Computed properties of CaMg3La2Pt4 (C222)

This crystal was built from Mg2LaPt2 (I4/mmm) by replacing 25% of the Mg by Ca in an ordered pattern.

How was it computed?
The geometry is from r2SCAN (our DFT code, 500 eV cutoff) under symmetry constraints. Single-point runs followed with the hybrid HSE06 (our DFT code). Values from PBEsol (our DFT code) and the machine-learned potential SevenNet-l3i5 follow a separate relaxation.

Computing times, on virtual CPUs of a shared AMD EPYC server
Method | k-points | One run
r2SCAN (our DFT code) | 6×6×6 | 2.1 min on 1 CPU
r2SCAN (GPAW) | 6×6×6 | not given
PBEsol (our DFT code) | 6×6×6 | 85 s on 1 CPU
SCAN+rVV10 (VASP) | 6×6×6 | not given
revTPSS (VASP) | 6×6×6 | not given
HSE06 (our DFT code) | 6×6×6 | 1.9 min on 8 CPUs
SevenNet-l3i5 | n/a | under 1 s on 1 CPU
One run is the wall time to compute the 10-atom cell from scratch, at fixed geometry with those k-points, plus any analysis of its bands, orbitals and charges, which differs between methods.

HSE06 tends to make a metal's bands too wide and its moments too large, so a GGA is often nearer to measurement. The density of states is a broadened average over interpolated bands, and can be 20% or more from the value at the Fermi level itself.

Where are the atoms?
{"space_group": "C222 (No. 21)", "abc_angstrom": [5.924, 12.657, 5.921], "angles": [90, 90, 90], "sites": [["Ca", "2d", 0, 0, 0.5], ["Mg", "2b", 0, 0.5, 0], ["Mg", "2c", 0, 0.5, 0.5], ["Mg", "2a", 0, 0, 0], ["La", "4k", 0.25, 0.75, 0.2475], ["Pt", "8l", 0.2609, 0.1427, 0.2404]]}

What does the calculation predict?
Formation energy (eV/atom): r2SCAN gives −0.920, PBEsol gives −0.796, SevenNet-l3i5 gives −0.868
Volume per atom (Å³): r2SCAN gives 22.20, PBEsol gives 21.66, SevenNet-l3i5 gives 22.35
Bulk modulus (GPa): PBEsol gives 85, SevenNet-l3i5 gives 73
Density of states within 0.4 eV of E_F (states/eV per atom): r2SCAN gives 0.50, HSE06 gives 0.43, PBEsol gives 0.52
Shear modulus (GPa): PBEsol gives 18, SevenNet-l3i5 gives 7
Debye temperature from elasticity (K): PBEsol gives 172, SevenNet-l3i5 gives 106

It has no band gap in r2SCAN. It has none in HSE06 either.

What is known of its stability?
At 0 K, PBEsol finds no imaginary vibration at the zone centre, though SevenNet-l3i5 finds a vibration that is very soft or unstable. Its r2SCAN energy of mixing from Mg2LaPt2 and Ca2LaPt2 in the I4/mmm structure is +11 meV/atom.